Relaxed structures: MoSTe

In a sheet of MoSTe, every Mo atom was replaced by Sn, W, Re or Pt. Each began in the structure of MoSTe, and the atoms and the in-plane lattice relaxed within its symmetry.

A sheet of PtSTe, unstable to distortion according to a learned potential, relaxed in PBEsol (Quantum ESPRESSO):
3
Lattice="3.5448 0 0 -1.7724 3.0699 0 0 0 16.3582" pbc="T T F"
S 1.772 1.023 6.667
Pt 0 0 7.913
Te 1.772 1.023 9.742

A sheet of SnSTe, held on the lattice of MoSTe, relaxed in PBEsol (Quantum ESPRESSO):
3
Lattice="3.3172 0 0 -1.6586 2.8728 0 0 0 16.3873" pbc="T T F"
S 1.659 0.958 6
Sn 0 0 7.649
Te 1.659 0.958 10.706
